Relaxed structures: In2PAs

A uniaxial stress strained In2PAs along [0001]. Positive strain is tensile. Indices refer to the conventional cell of the ordered crystal (R3m). On the cubic axes of the simpler crystal in which P and As aren't told apart, [0001] is of the type <111>. The atoms and the rest of the lattice relaxed, so that the only stress is the imposed one.

In2PAs (R3m), relaxed in PBE+D3(BJ) (CP2K):
{"group": "R3m", "cell": {"a": 4.257, "c": 20.875}, "sites": [["As", "3a", 0, 0, 0.3755], ["In", "3a", 0, 0, 0.5025], ["In", "3a", 0, 0, 0.9974], ["P", "3a", 0, 0, 0.8746]]}

In2PAs (R3m), -1% uniaxial strain along [0001], relaxed in PBEsol (VASP):
{"group": "R3m", "cell": {"a": 4.241, "c": 20.533}, "sites": [["As", "3a", 0, 0, 0.3751], ["In", "3a", 0, 0, 0.5027], ["In", "3a", 0, 0, 0.9979], ["P", "3a", 0, 0, 0.8743]]}

In2PAs (R3m), -1% uniaxial strain along [0001], relaxed in r2SCAN (VASP):
{"group": "R3m", "cell": {"a": 4.256, "c": 20.608}, "sites": [["As", "3a", 0, 0, 0.625], ["In", "3a", 0, 0, 0.002], ["In", "3a", 0, 0, 0.4974], ["P", "3a", 0, 0, 0.1256]]}

In2PAs (R3m), -1% uniaxial strain along [0001], relaxed in PBE+D3(BJ) (CP2K):
{"group": "R3m", "cell": {"a": 4.267, "c": 20.666}, "sites": [["As", "3a", 0, 0, 0.6249], ["In", "3a", 0, 0, 0.0022], ["In", "3a", 0, 0, 0.4972], ["P", "3a", 0, 0, 0.1257]]}

In2PAs (R3m), -0.5% uniaxial strain along [0001], relaxed in PBEsol (VASP):
{"group": "R3m", "cell": {"a": 4.235, "c": 20.637}, "sites": [["As", "3a", 0, 0, 0.3752], ["In", "3a", 0, 0, 0.5025], ["In", "3a", 0, 0, 0.9977], ["P", "3a", 0, 0, 0.8745]]}

In2PAs (R3m), -0.5% uniaxial strain along [0001], relaxed in r2SCAN (VASP):
{"group": "R3m", "cell": {"a": 4.251, "c": 20.712}, "sites": [["As", "3a", 0, 0, 0.3752], ["In", "3a", 0, 0, 0.5024], ["In", "3a", 0, 0, 0.9979], ["P", "3a", 0, 0, 0.8746]]}

In2PAs (R3m), -0.5% uniaxial strain along [0001], relaxed in PBE+D3(BJ) (CP2K):
{"group": "R3m", "cell": {"a": 4.262, "c": 20.77}, "sites": [["As", "3a", 0, 0, 0.3753], ["In", "3a", 0, 0, 0.5027], ["In", "3a", 0, 0, 0.9976], ["P", "3a", 0, 0, 0.8745]]}

In2PAs (R3m), +0.5% uniaxial strain along [0001], relaxed in PBEsol (VASP):
{"group": "R3m", "cell": {"a": 4.226, "c": 20.844}, "sites": [["As", "3a", 0, 0, 0.3756], ["In", "3a", 0, 0, 0.5022], ["In", "3a", 0, 0, 0.9974], ["P", "3a", 0, 0, 0.8748]]}

In2PAs (R3m), +0.5% uniaxial strain along [0001], relaxed in r2SCAN (VASP):
{"group": "R3m", "cell": {"a": 4.242, "c": 20.92}, "sites": [["As", "3a", 0, 0, 0.6245], ["In", "3a", 0, 0, 0.0025], ["In", "3a", 0, 0, 0.4979], ["P", "3a", 0, 0, 0.1251]]}

In2PAs (R3m), +0.5% uniaxial strain along [0001], relaxed in PBE+D3(BJ) (CP2K):
{"group": "R3m", "cell": {"a": 4.252, "c": 20.979}, "sites": [["As", "3a", 0, 0, 0.3756], ["In", "3a", 0, 0, 0.5023], ["In", "3a", 0, 0, 0.9972], ["P", "3a", 0, 0, 0.8748]]}

In2PAs (R3m), +1% uniaxial strain along [0001], relaxed in PBEsol (VASP):
{"group": "R3m", "cell": {"a": 4.221, "c": 20.948}, "sites": [["As", "3a", 0, 0, 0.3757], ["In", "3a", 0, 0, 0.5021], ["In", "3a", 0, 0, 0.9972], ["P", "3a", 0, 0, 0.875]]}

In2PAs (R3m), +1% uniaxial strain along [0001], relaxed in r2SCAN (VASP):
{"group": "R3m", "cell": {"a": 4.237, "c": 21.025}, "sites": [["As", "3a", 0, 0, 0.3757], ["In", "3a", 0, 0, 0.5019], ["In", "3a", 0, 0, 0.9974], ["P", "3a", 0, 0, 0.8751]]}

In2PAs (R3m), +1% uniaxial strain along [0001], relaxed in PBE+D3(BJ) (CP2K):
{"group": "R3m", "cell": {"a": 4.247, "c": 21.083}, "sites": [["As", "3a", 0, 0, 0.6242], ["In", "3a", 0, 0, 0.0029], ["In", "3a", 0, 0, 0.4978], ["P", "3a", 0, 0, 0.125]]}

In2PAs (R3m), +1% uniaxial strain along [0001], other dimensions held, relaxed in PBEsol (VASP):
{"group": "R3m", "cell": {"a": 4.231, "c": 20.948}, "sites": [["As", "3a", 0, 0, 0.3757], ["In", "3a", 0, 0, 0.5021], ["In", "3a", 0, 0, 0.9973], ["P", "3a", 0, 0, 0.875]]}

In2PAs (R3m), +1% uniaxial strain along [0001], other dimensions held, relaxed in r2SCAN (VASP):
{"group": "R3m", "cell": {"a": 4.246, "c": 21.025}, "sites": [["As", "3a", 0, 0, 0.6244], ["In", "3a", 0, 0, 0.0026], ["In", "3a", 0, 0, 0.498], ["P", "3a", 0, 0, 0.125]]}

In2PAs (R3m), +1% uniaxial strain along [0001], other dimensions held, relaxed in PBE+D3(BJ) (CP2K):
{"group": "R3m", "cell": {"a": 4.257, "c": 21.083}, "sites": [["As", "3a", 0, 0, 0.6243], ["In", "3a", 0, 0, 0.0029], ["In", "3a", 0, 0, 0.4978], ["P", "3a", 0, 0, 0.1251]]}
